Relaxed structures: PbCd2ZnSe4

The Zn and Cd atoms of PbCd2ZnSe4 were arranged in different patterns on the sites that they share. All patterns used one cell of 16 atoms with 6 of these sites, and the atoms and the lattice relaxed.

PbCd2ZnSe4 (Pm), Pm order with 62% unlike pairs, relaxed in HSE06 (VASP):
{"group": "Pm", "cell": {"a": 7.361, "b": 4.264, "c": 7.439, "beta": 96.52}, "sites": [["Cd", "1b", 0.5022, 0.5, 0.6576], ["Cd", "1b", 0.9845, 0.5, 0.3626], ["Pb", "1a", 0.471, 0, 0.1107], ["Se", "1a", 0.0817, 0, 0.1866], ["Se", "1a", 0.6816, 0, 0.7908], ["Se", "1b", 0.1425, 0.5, 0.7124], ["Se", "1b", 0.6173, 0.5, 0.331], ["Zn", "1a", 0.0158, 0, 0.8483]]}

PbCd2ZnSe4 (Pm), Pm order with 62% unlike pairs, relaxed in PBEsol (VASP):
{"group": "Pm", "cell": {"a": 7.243, "b": 4.219, "c": 7.321, "beta": 98.16}, "sites": [["Cd", "1b", 0.349, 0.5, 0.5014], ["Cd", "1b", 0.6315, 0.5, 0.0228], ["Pb", "1a", 0.9107, 0, 0.5376], ["Se", "1a", 0.2166, 0, 0.3118], ["Se", "1a", 0.7971, 0, 0.9106], ["Se", "1b", 0.275, 0.5, 0.8528], ["Se", "1b", 0.6796, 0.5, 0.388], ["Zn", "1a", 0.1405, 0, 0.9785]]}

PbCd2ZnSe4 (Pm), Pm order with 62% unlike pairs, relaxed in r2SCAN (VASP):
{"group": "Pm", "cell": {"a": 7.344, "b": 4.249, "c": 7.367, "beta": 97.49}, "sites": [["Cd", "1b", 0.3482, 0.5, 0.4998], ["Cd", "1b", 0.6312, 0.5, 0.02], ["Pb", "1a", 0.9043, 0, 0.5349], ["Se", "1a", 0.2159, 0, 0.3127], ["Se", "1a", 0.8026, 0, 0.9143], ["Se", "1b", 0.2773, 0.5, 0.8539], ["Se", "1b", 0.6779, 0.5, 0.3865], ["Zn", "1a", 0.1426, 0, 0.9813]]}

PbCd2ZnSe4 (Cm), relaxed in HSE06 (VASP):
{"group": "Cm", "cell": {"a": 14.559, "b": 8.556, "c": 10.153, "beta": 131.49}, "sites": [["Cd", "2a", 0.3253, 0, 0.6618], ["Cd", "2a", 0.4336, 0, 0.3516], ["Cd", "4b", 0.1604, 0.2497, 0.8288], ["Pb", "4b", 0.0826, 0.2441, 0.1501], ["Se", "2a", 0.0063, 0, 0.6622], ["Se", "2a", 0.0155, 0.5, 0.677], ["Se", "2a", 0.0978, 0, 0.3553], ["Se", "2a", 0.122, 0.5, 0.3611], ["Se", "4b", 0.3042, 0.2586, 0.1843], ["Se", "4b", 0.3281, 0.2642, 0.7989], ["Zn", "2a", 0.3296, 0.5, 0.6587], ["Zn", "2a", 0.4227, 0.5, 0.3481]]}

PbCd2ZnSe4 (Cm), relaxed in PBEsol (VASP):
{"group": "Cm", "cell": {"a": 14.569, "b": 8.445, "c": 9.705, "beta": 130.81}, "sites": [["Cd", "2a", 0.3184, 0, 0.6488], ["Cd", "2a", 0.4456, 0, 0.3638], ["Cd", "4b", 0.1621, 0.2483, 0.8402], ["Pb", "4b", 0.078, 0.2432, 0.125], ["Se", "2a", 0.0089, 0, 0.676], ["Se", "2a", 0.0196, 0.5, 0.6963], ["Se", "2a", 0.0924, 0, 0.3395], ["Se", "2a", 0.1203, 0.5, 0.3472], ["Se", "4b", 0.3134, 0.257, 0.2048], ["Se", "4b", 0.3187, 0.2641, 0.7909], ["Zn", "2a", 0.325, 0.5, 0.6514], ["Zn", "2a", 0.4289, 0.5, 0.3553]]}

PbCd2ZnSe4 (Cm), relaxed in r2SCAN (VASP):
{"group": "Cm", "cell": {"a": 14.657, "b": 8.503, "c": 9.829, "beta": 130.8}, "sites": [["Cd", "2a", 0.3186, 0, 0.6498], ["Cd", "2a", 0.4442, 0, 0.364], ["Cd", "4b", 0.1624, 0.2481, 0.8387], ["Pb", "4b", 0.0787, 0.2437, 0.129], ["Se", "2a", 0.008, 0, 0.6734], ["Se", "2a", 0.0196, 0.5, 0.6955], ["Se", "2a", 0.0929, 0, 0.3412], ["Se", "2a", 0.1205, 0.5, 0.3492], ["Se", "4b", 0.3127, 0.2574, 0.2021], ["Se", "4b", 0.3197, 0.2646, 0.791], ["Zn", "2a", 0.3249, 0.5, 0.6515], ["Zn", "2a", 0.4277, 0.5, 0.3539]]}

PbCd2ZnSe4 (P1), relaxed in PBEsol (VASP):
16
Lattice="-0.152 3.8581 7.4505 0.532 -4.0627 7.6388 7.2985 -4.5298 0.2766" pbc="T T T"
Cd 0.07 -0.256 1.204
Se 6.191 -2.801 2.745
Cd 3.535 -3.083 2.948
Se 2.692 -1.301 4.734
Cd 0.084 1.929 4.834
Zn 0.369 -1.966 5.012
Se 6.721 -4.678 6.699
Pb 4.132 -3.159 6.728
Pb 3.68 0.759 6.688
Se 3.168 -4.951 8.73
Se 2.602 -1.043 8.661
Zn 7.529 -4.927 9.069
Se 6.595 -3.052 10.431
Cd 3.943 -3.253 10.579
Se 3.112 -1.364 12.242
Se 6.862 -4.629 14.081

PbCd2ZnSe4 (P1), relaxed in r2SCAN (VASP):
16
Lattice="-0.1069 3.704 7.4041 0.7775 -4.3506 7.8326 7.5877 -4.768 0.542" pbc="T T T"
Cd 0.102 -0.132 1.203
Se 6.422 -2.942 2.976
Cd 3.839 -3.594 3.259
Cd 0.101 1.895 4.811
Se 2.91 -1.664 4.868
Zn 0.513 -2.093 5.124
Pb 3.887 0.454 6.803
Pb 4.455 -3.589 6.929
Se 7.135 -4.991 7.005
Se 2.692 -1.25 8.71
Se 3.408 -5.253 8.914
Zn 7.956 -5.276 9.409
Se 7.025 -3.411 10.741
Cd 4.454 -4.025 10.969
Se 3.465 -1.977 12.42
Se 7.416 -5.151 14.474

PbCd2ZnSe4 (Pm), Pm order with 46% unlike pairs, relaxed in HSE06 (VASP):
{"group": "Pm", "cell": {"a": 7.002, "b": 4.276, "c": 7.929, "beta": 92.98}, "sites": [["Cd", "1a", 0.0052, 0, 0.8223], ["Cd", "1b", 0.9997, 0.5, 0.3526], ["Pb", "1a", 0.5008, 0, 0.1568], ["Se", "1a", 0.0828, 0, 0.1665], ["Se", "1a", 0.6291, 0, 0.7897], ["Se", "1b", 0.1516, 0.5, 0.6706], ["Se", "1b", 0.6196, 0.5, 0.376], ["Zn", "1b", 0.5078, 0.5, 0.6656]]}

PbCd2ZnSe4 (Pm), Pm order with 46% unlike pairs, relaxed in PBEsol (VASP):
{"group": "Pm", "cell": {"a": 6.913, "b": 4.23, "c": 7.871, "beta": 92.93}, "sites": [["Cd", "1a", 0.0055, 0, 0.822], ["Cd", "1b", 0.0007, 0.5, 0.352], ["Pb", "1a", 0.5027, 0, 0.156], ["Se", "1a", 0.0816, 0, 0.1644], ["Se", "1a", 0.6273, 0, 0.7904], ["Se", "1b", 0.1515, 0.5, 0.6697], ["Se", "1b", 0.6201, 0.5, 0.379], ["Zn", "1b", 0.5072, 0.5, 0.6665]]}

PbCd2ZnSe4 (Pm), Pm order with 46% unlike pairs, relaxed in r2SCAN (VASP):
{"group": "Pm", "cell": {"a": 6.975, "b": 4.251, "c": 7.938, "beta": 93.25}, "sites": [["Cd", "1a", 0.9994, 0, 0.3542], ["Cd", "1b", 0.0064, 0.5, 0.823], ["Pb", "1b", 0.5005, 0.5, 0.1546], ["Se", "1a", 0.1537, 0, 0.6711], ["Se", "1a", 0.618, 0, 0.3775], ["Se", "1b", 0.0809, 0.5, 0.1665], ["Se", "1b", 0.6294, 0.5, 0.788], ["Zn", "1a", 0.5082, 0, 0.6651]]}
